Relaxed structures: ZnSiO3

In ZnSiO3, one Si atom in 14 was replaced by Co, Ni or Se. All runs used one cell of 70 atoms, in which the atoms and the lattice relaxed.

Co substituting for Si in ZnSiO3 (R-3), 1 in 14, spin-polarized, relaxed in r2SCAN (doubtful: the run may have ended in a false, metastable or unconverged electronic or spin state):
{"group": "R3", "cell": {"a": 12.62, "c": 13.754}, "sites": [["Co", "3a", 0, 0, 0.3494], ["O", "9b", 0.0005, 0.3479, 0.594], ["O", "9b", 0.0033, 0.6514, 0.4056], ["O", "9b", 0.0304, 0.9028, 0.7371], ["O", "9b", 0.0314, 0.5539, 0.9277], ["O", "9b", 0.0431, 0.586, 0.2619], ["O", "9b", 0.0505, 0.89, 0.0723], ["O", "9b", 0.0662, 0.5739, 0.5948], ["O", "9b", 0.0716, 0.9181, 0.4107], ["O", "9b", 0.1229, 0.3762, 0.0707], ["O", "9b", 0.1335, 0.0255, 0.2581], ["O", "9b", 0.1392, 0.0641, 0.5923], ["O", "9b", 0.1473, 0.3717, 0.4023], ["O", "9b", 0.159, 0.3995, 0.7388], ["O", "9b", 0.16, 0.051, 0.9284], ["Si", "3a", 0, 0, 0.6586], ["Si", "9b", 0.0462, 0.236, 0.0065], ["Si", "9b", 0.0488, 0.2432, 0.3256], ["Si", "9b", 0.1429, 0.7129, 0.3394], ["Si", "9b", 0.143, 0.7137, 0.6607], ["Zn", "3a", 0, 0, 0.1369], ["Zn", "3a", 0, 0, 0.8676], ["Zn", "9b", 0.049, 0.2388, 0.7987], ["Zn", "9b", 0.0497, 0.2374, 0.5347], ["Zn", "9b", 0.1418, 0.7182, 0.1325], ["Zn", "9b", 0.1446, 0.7156, 0.8696]]}

Co substituting for Si in ZnSiO3 (R-3), 1 in 14, spin-polarized, relaxed in PBEsol (doubtful):
{"group": "R3", "cell": {"a": 12.613, "c": 13.749}, "sites": [["Co", "3a", 0, 0, 0.3392], ["O", "9b", 0.0027, 0.6513, 0.406], ["O", "9b", 0.0163, 0.335, 0.9275], ["O", "9b", 0.0301, 0.9024, 0.7387], ["O", "9b", 0.0316, 0.5533, 0.9274], ["O", "9b", 0.044, 0.5862, 0.2616], ["O", "9b", 0.0504, 0.8899, 0.0725], ["O", "9b", 0.0661, 0.5742, 0.5945], ["O", "9b", 0.0674, 0.9204, 0.4078], ["O", "9b", 0.1238, 0.3771, 0.0718], ["O", "9b", 0.1315, 0.0291, 0.259], ["O", "9b", 0.1397, 0.0636, 0.5938], ["O", "9b", 0.1465, 0.368, 0.4048], ["O", "9b", 0.1584, 0.3993, 0.7393], ["O", "9b", 0.1606, 0.0506, 0.9279], ["Si", "3a", 0, 0, 0.66], ["Si", "9b", 0.047, 0.2373, 0.0064], ["Si", "9b", 0.0483, 0.2401, 0.327], ["Si", "9b", 0.1427, 0.7135, 0.3396], ["Si", "9b", 0.1431, 0.7141, 0.6607], ["Zn", "3a", 0, 0, 0.1339], ["Zn", "3a", 0, 0, 0.8685], ["Zn", "9b", 0.048, 0.2385, 0.7984], ["Zn", "9b", 0.0484, 0.237, 0.535], ["Zn", "9b", 0.1416, 0.714, 0.8687], ["Zn", "9b", 0.1437, 0.7161, 0.131]]}

Co substituting for Si in ZnSiO3 (R-3), 1 in 14, spin-polarized, relaxed in r2SCAN+rVV10 (doubtful: the run may have ended in a false, metastable or unconverged electronic or spin state):
{"group": "R3", "cell": {"a": 12.599, "c": 13.694}, "sites": [["Co", "3a", 0, 0, 0.6504], ["O", "9b", 0.0147, 0.3339, 0.7395], ["O", "9b", 0.0185, 0.6819, 0.9274], ["O", "9b", 0.0256, 0.1335, 0.7423], ["O", "9b", 0.0383, 0.4805, 0.9307], ["O", "9b", 0.043, 0.4563, 0.2623], ["O", "9b", 0.051, 0.16, 0.0719], ["O", "9b", 0.0641, 0.1393, 0.408], ["O", "9b", 0.0661, 0.4923, 0.5943], ["O", "9b", 0.1238, 0.7473, 0.0718], ["O", "9b", 0.1276, 0.0971, 0.2626], ["O", "9b", 0.1442, 0.7794, 0.4059], ["O", "9b", 0.1535, 0.082, 0.5891], ["O", "9b", 0.1589, 0.7594, 0.7388], ["O", "9b", 0.1604, 0.11, 0.9274], ["Si", "3a", 0, 0, 0.3416], ["Si", "9b", 0.0463, 0.8095, 0.327], ["Si", "9b", 0.047, 0.8097, 0.0061], ["Si", "9b", 0.139, 0.4236, 0.3412], ["Si", "9b", 0.1435, 0.4307, 0.6599], ["Zn", "3a", 0, 0, 0.1329], ["Zn", "3a", 0, 0, 0.8626], ["Zn", "9b", 0.0488, 0.8112, 0.7974], ["Zn", "9b", 0.0514, 0.8085, 0.5339], ["Zn", "9b", 0.1436, 0.4279, 0.8675], ["Zn", "9b", 0.1454, 0.4291, 0.1322]]}

Ni substituting for Si in ZnSiO3 (R-3), 1 in 14, relaxed in r2SCAN:
{"group": "R3", "cell": {"a": 12.587, "c": 13.763}, "sites": [["Ni", "3a", 0, 0, 0.3389], ["O", "9b", 0.0029, 0.6513, 0.4055], ["O", "9b", 0.0166, 0.3353, 0.9278], ["O", "9b", 0.0301, 0.9022, 0.7384], ["O", "9b", 0.0312, 0.5526, 0.9275], ["O", "9b", 0.0439, 0.586, 0.2619], ["O", "9b", 0.0505, 0.8898, 0.0723], ["O", "9b", 0.0662, 0.5744, 0.595], ["O", "9b", 0.0668, 0.9193, 0.4072], ["O", "9b", 0.1233, 0.3767, 0.0716], ["O", "9b", 0.1324, 0.0301, 0.2595], ["O", "9b", 0.1394, 0.0632, 0.5944], ["O", "9b", 0.1467, 0.3679, 0.4046], ["O", "9b", 0.1584, 0.3993, 0.7389], ["O", "9b", 0.1606, 0.0506, 0.9284], ["Si", "3a", 0, 0, 0.66], ["Si", "9b", 0.0471, 0.2373, 0.0066], ["Si", "9b", 0.0484, 0.2401, 0.3269], ["Si", "9b", 0.1428, 0.7134, 0.3396], ["Si", "9b", 0.1432, 0.7142, 0.6606], ["Zn", "3a", 0, 0, 0.1336], ["Zn", "3a", 0, 0, 0.868], ["Zn", "9b", 0.048, 0.2386, 0.799], ["Zn", "9b", 0.0483, 0.237, 0.5345], ["Zn", "9b", 0.1406, 0.7134, 0.8683], ["Zn", "9b", 0.1437, 0.7167, 0.1312]]}

Ni substituting for Si in ZnSiO3 (R-3), 1 in 14, relaxed in PBEsol:
{"group": "R3", "cell": {"a": 12.614, "c": 13.748}, "sites": [["Ni", "3a", 0, 0, 0.661], ["O", "9b", 0.0019, 0.3499, 0.4059], ["O", "9b", 0.0183, 0.6822, 0.9275], ["O", "9b", 0.03, 0.1321, 0.7408], ["O", "9b", 0.0342, 0.4799, 0.9283], ["O", "9b", 0.0436, 0.4567, 0.2614], ["O", "9b", 0.0505, 0.1606, 0.072], ["O", "9b", 0.0633, 0.1396, 0.4059], ["O", "9b", 0.066, 0.4917, 0.594], ["O", "9b", 0.1247, 0.7473, 0.0718], ["O", "9b", 0.1278, 0.0977, 0.2611], ["O", "9b", 0.145, 0.7807, 0.4062], ["O", "9b", 0.1474, 0.0806, 0.5925], ["O", "9b", 0.1585, 0.759, 0.7388], ["O", "9b", 0.1606, 0.1103, 0.9274], ["Si", "3a", 0, 0, 0.3398], ["Si", "9b", 0.0467, 0.8094, 0.3272], ["Si", "9b", 0.0476, 0.8099, 0.0059], ["Si", "9b", 0.1417, 0.4267, 0.3397], ["Si", "9b", 0.1432, 0.4293, 0.6602], ["Zn", "3a", 0, 0, 0.1314], ["Zn", "3a", 0, 0, 0.8665], ["Zn", "9b", 0.0468, 0.8074, 0.7977], ["Zn", "9b", 0.0499, 0.8103, 0.5361], ["Zn", "9b", 0.1428, 0.4281, 0.8682], ["Zn", "9b", 0.1445, 0.4297, 0.1317]]}

Ni substituting for Si in ZnSiO3 (R-3), 1 in 14, relaxed in r2SCAN+rVV10:
{"group": "R3", "cell": {"a": 12.567, "c": 13.704}, "sites": [["Ni", "3a", 0, 0, 0.3389], ["O", "9b", 0.0029, 0.6514, 0.4057], ["O", "9b", 0.0166, 0.3353, 0.9276], ["O", "9b", 0.0301, 0.9022, 0.7387], ["O", "9b", 0.0312, 0.5526, 0.9273], ["O", "9b", 0.044, 0.586, 0.2616], ["O", "9b", 0.0505, 0.8898, 0.0726], ["O", "9b", 0.0662, 0.5744, 0.5947], ["O", "9b", 0.0667, 0.9193, 0.4073], ["O", "9b", 0.1233, 0.3768, 0.0719], ["O", "9b", 0.1324, 0.0302, 0.2591], ["O", "9b", 0.1395, 0.0632, 0.5941], ["O", "9b", 0.1466, 0.3678, 0.405], ["O", "9b", 0.1584, 0.3993, 0.7392], ["O", "9b", 0.1605, 0.0506, 0.9281], ["Si", "3a", 0, 0, 0.6598], ["Si", "9b", 0.0471, 0.2373, 0.0068], ["Si", "9b", 0.0483, 0.24, 0.3267], ["Si", "9b", 0.1428, 0.7135, 0.3398], ["Si", "9b", 0.1432, 0.7142, 0.6604], ["Zn", "3a", 0, 0, 0.134], ["Zn", "3a", 0, 0, 0.8676], ["Zn", "9b", 0.048, 0.2385, 0.7994], ["Zn", "9b", 0.0483, 0.2371, 0.5342], ["Zn", "9b", 0.1406, 0.7134, 0.8679], ["Zn", "9b", 0.1438, 0.7165, 0.1316]]}

Ni substituting for Si in ZnSiO3 (R-3), 1 in 14, relaxed in HSE06:
{"group": "R3", "cell": {"a": 12.575, "c": 13.805}, "sites": [["Ni", "3a", 0, 0, 0.6616], ["O", "9b", 0.0023, 0.3505, 0.4051], ["O", "9b", 0.0185, 0.6821, 0.9282], ["O", "9b", 0.0297, 0.1315, 0.7398], ["O", "9b", 0.0342, 0.4801, 0.929], ["O", "9b", 0.0436, 0.4565, 0.262], ["O", "9b", 0.0507, 0.1608, 0.0712], ["O", "9b", 0.0633, 0.1393, 0.4052], ["O", "9b", 0.0662, 0.4918, 0.5948], ["O", "9b", 0.1244, 0.7471, 0.0712], ["O", "9b", 0.1277, 0.0979, 0.2619], ["O", "9b", 0.1454, 0.781, 0.4054], ["O", "9b", 0.1464, 0.0803, 0.5938], ["O", "9b", 0.1585, 0.7588, 0.738], ["O", "9b", 0.1611, 0.1104, 0.9281], ["Si", "3a", 0, 0, 0.3396], ["Si", "9b", 0.0469, 0.8095, 0.3274], ["Si", "9b", 0.0476, 0.8098, 0.0058], ["Si", "9b", 0.1418, 0.4267, 0.3393], ["Si", "9b", 0.143, 0.4292, 0.6605], ["Zn", "3a", 0, 0, 0.1316], ["Zn", "3a", 0, 0, 0.8678], ["Zn", "9b", 0.0467, 0.8073, 0.7979], ["Zn", "9b", 0.0498, 0.8102, 0.5357], ["Zn", "9b", 0.1428, 0.4281, 0.8682], ["Zn", "9b", 0.1443, 0.4295, 0.1314]]}

Se substituting for Si in ZnSiO3 (R-3), 1 in 14, relaxed in r2SCAN:
{"group": "R3", "cell": {"a": 12.674, "c": 13.794}, "sites": [["O", "9b", 0.0142, 0.3342, 0.7396], ["O", "9b", 0.0197, 0.6828, 0.9275], ["O", "9b", 0.0254, 0.1341, 0.7405], ["O", "9b", 0.0415, 0.454, 0.2631], ["O", "9b", 0.0456, 0.483, 0.9336], ["O", "9b", 0.0507, 0.159, 0.0703], ["O", "9b", 0.0658, 0.1378, 0.4088], ["O", "9b", 0.0675, 0.4931, 0.5939], ["O", "9b", 0.1237, 0.7486, 0.0706], ["O", "9b", 0.1277, 0.0959, 0.2634], ["O", "9b", 0.1435, 0.7806, 0.4062], ["O", "9b", 0.1592, 0.7596, 0.738], ["O", "9b", 0.162, 0.1109, 0.9271], ["O", "9b", 0.1675, 0.0896, 0.5866], ["Se", "3a", 0, 0, 0.6566], ["Si", "3a", 0, 0, 0.3421], ["Si", "9b", 0.0445, 0.8099, 0.3278], ["Si", "9b", 0.0474, 0.8096, 0.0056], ["Si", "9b", 0.1364, 0.4174, 0.3382], ["Si", "9b", 0.1428, 0.4304, 0.6604], ["Zn", "3a", 0, 0, 0.1342], ["Zn", "3a", 0, 0, 0.8759], ["Zn", "9b", 0.0477, 0.8086, 0.797], ["Zn", "9b", 0.0535, 0.8086, 0.5352], ["Zn", "9b", 0.144, 0.4267, 0.8674], ["Zn", "9b", 0.1476, 0.4316, 0.1298]]}

Se substituting for Si in ZnSiO3 (R-3), 1 in 14, relaxed in PBEsol:
{"group": "R3", "cell": {"a": 12.696, "c": 13.781}, "sites": [["O", "9b", 0.0013, 0.3476, 0.5934], ["O", "9b", 0.0033, 0.6505, 0.4061], ["O", "9b", 0.0298, 0.553, 0.9269], ["O", "9b", 0.0315, 0.9039, 0.7372], ["O", "9b", 0.0421, 0.5852, 0.2623], ["O", "9b", 0.0509, 0.8892, 0.0732], ["O", "9b", 0.0664, 0.5736, 0.5949], ["O", "9b", 0.0769, 0.9116, 0.4137], ["O", "9b", 0.1209, 0.375, 0.0705], ["O", "9b", 0.135, 0.0257, 0.2585], ["O", "9b", 0.1382, 0.0656, 0.5912], ["O", "9b", 0.1492, 0.3774, 0.4006], ["O", "9b", 0.159, 0.0507, 0.9291], ["O", "9b", 0.1598, 0.4005, 0.7396], ["Se", "3a", 0, 0, 0.3443], ["Si", "3a", 0, 0, 0.6584], ["Si", "9b", 0.0457, 0.2361, 0.006], ["Si", "9b", 0.0515, 0.2484, 0.3279], ["Si", "9b", 0.1429, 0.714, 0.6611], ["Si", "9b", 0.1431, 0.7115, 0.3388], ["Zn", "3a", 0, 0, 0.1249], ["Zn", "3a", 0, 0, 0.8668], ["Zn", "9b", 0.0494, 0.2352, 0.5374], ["Zn", "9b", 0.0504, 0.2398, 0.7986], ["Zn", "9b", 0.1418, 0.7204, 0.1312], ["Zn", "9b", 0.1422, 0.7148, 0.8703]]}

Se substituting for Si in ZnSiO3 (R-3), 1 in 14, relaxed in r2SCAN+rVV10:
{"group": "R3", "cell": {"a": 12.652, "c": 13.73}, "sites": [["O", "9b", 0.0143, 0.3343, 0.7399], ["O", "9b", 0.0197, 0.6828, 0.9272], ["O", "9b", 0.0255, 0.1342, 0.7411], ["O", "9b", 0.0416, 0.4541, 0.2627], ["O", "9b", 0.0453, 0.4829, 0.9332], ["O", "9b", 0.0507, 0.1589, 0.0706], ["O", "9b", 0.0657, 0.1379, 0.4091], ["O", "9b", 0.0673, 0.4931, 0.5936], ["O", "9b", 0.1237, 0.7485, 0.071], ["O", "9b", 0.1277, 0.0959, 0.2631], ["O", "9b", 0.1435, 0.7806, 0.4066], ["O", "9b", 0.1592, 0.7596, 0.7382], ["O", "9b", 0.1619, 0.1109, 0.9267], ["O", "9b", 0.1671, 0.0896, 0.5867], ["Se", "3a", 0, 0, 0.656], ["Si", "3a", 0, 0, 0.3424], ["Si", "9b", 0.0445, 0.8098, 0.3276], ["Si", "9b", 0.0474, 0.8096, 0.0058], ["Si", "9b", 0.1364, 0.4176, 0.3386], ["Si", "9b", 0.1429, 0.4305, 0.6601], ["Zn", "3a", 0, 0, 0.1345], ["Zn", "3a", 0, 0, 0.8745], ["Zn", "9b", 0.0478, 0.8087, 0.7972], ["Zn", "9b", 0.0536, 0.8086, 0.5348], ["Zn", "9b", 0.144, 0.4268, 0.867], ["Zn", "9b", 0.1473, 0.4313, 0.13]]}

Se substituting for Si in ZnSiO3 (R-3), 1 in 14, relaxed in HSE06:
{"group": "R3", "cell": {"a": 12.664, "c": 13.844}, "sites": [["O", "9b", 0.0141, 0.3334, 0.7391], ["O", "9b", 0.0201, 0.6831, 0.9278], ["O", "9b", 0.0252, 0.1318, 0.7388], ["O", "9b", 0.0413, 0.4539, 0.2635], ["O", "9b", 0.0468, 0.4835, 0.9341], ["O", "9b", 0.0507, 0.1591, 0.0698], ["O", "9b", 0.0662, 0.1376, 0.4085], ["O", "9b", 0.068, 0.4935, 0.5941], ["O", "9b", 0.1236, 0.7486, 0.07], ["O", "9b", 0.1275, 0.0958, 0.2638], ["O", "9b", 0.1436, 0.7809, 0.4056], ["O", "9b", 0.1592, 0.7597, 0.7377], ["O", "9b", 0.1627, 0.1113, 0.9276], ["O", "9b", 0.1688, 0.0897, 0.5866], ["Se", "3a", 0, 0, 0.6592], ["Si", "3a", 0, 0, 0.3419], ["Si", "9b", 0.0445, 0.8101, 0.3282], ["Si", "9b", 0.0474, 0.8094, 0.0053], ["Si", "9b", 0.1365, 0.4169, 0.3368], ["Si", "9b", 0.1425, 0.43, 0.661], ["Zn", "3a", 0, 0, 0.1343], ["Zn", "3a", 0, 0, 0.8804], ["Zn", "9b", 0.0473, 0.8082, 0.7968], ["Zn", "9b", 0.0528, 0.8087, 0.5359], ["Zn", "9b", 0.1442, 0.4264, 0.8678], ["Zn", "9b", 0.148, 0.4322, 0.1294]]}
